Computed properties of K2Na4BiAs (Pmm2)

This crystal was modelled from KLi2As (Pmmn) by replacing 50% of the As by Bi in an ordered pattern, then replacing Li by Na.

We optimised the atoms and lattice with plane-wave r2SCAN, keeping the symmetry. For comparison we relaxed it with the hybrid HSE06, PBEsol and the machine-learned potential PET-MAD-S 1.6.

Computing times, on virtual CPUs of a shared AMD EPYC server
Method | k-points | One run
r2SCAN | 9×6×6 | 3.3 min on 1 CPU
PBEsol | 9×6×6 | 2 min on 1 CPU
HSE06 | 9×6×6 | 83 s on 12 CPUs
Hartree-Fock | 4×3×3 | 2.4 min on 2 CPUs
PET-MAD-S 1.6 | n/a | under 1 s on 1 CPU
One run is the wall time to compute the 8-atom cell from scratch, at fixed geometry with those k-points, plus any analysis of its bands, orbitals and charges, which differs between methods. Semilocal runs correct the energies, forces and stresses of Hartree-Fock for a coarse k-mesh, and a single run's time leaves them out.

Spin-orbit coupling is left out of the properties listed below, though the crystal holds Bi.

The crystal is orthorhombic (Pmm2). Its primitive cell in POSCAR format:
K2Na4BiAs
1.0
5.2444 0 0
0 6.8261 0
0 0 7.3518
Na K Bi As
4 2 1 1
Direct
0.5 0.2813 0.6256
0 0.2378 0.3927
0.5 0.7187 0.6256
0 0.7622 0.3927
0.5 0.5 0.0569
0 0 0.919
0.5 0 0.2707
0 0.5 0.7169

Property | r2SCAN | HSE06 | PBEsol | PET-MAD-S 1.6
Band gap (eV) | 0.29 | 0.29 | 0.00 | n/a
Formation energy (eV/atom) | −0.497 | −0.433 | −0.364 | −0.503
Volume per atom (Å³) | 32.90 | 33.16 | 32.32 | 32.18
Bulk modulus (GPa) | n/a | 14 | 14 | 14
Shear modulus (GPa) | n/a | 9 | 8 | 9
Debye temperature from elasticity (K) | n/a | 179 | 174 | 181

The r2SCAN gap is so narrow that the bands may be crossed or inverted. Hartree-Fock typically makes a semiconductor's gap 5.9 eV too wide. Hartree-Fock in a DFT program disagrees on the band gap, giving 4.43 eV. r2SCAN+SOC in a DFT program has no result, as its electronic state failed the program's own checks.

At 0 K, r2SCAN finds no imaginary vibration at the zone centre.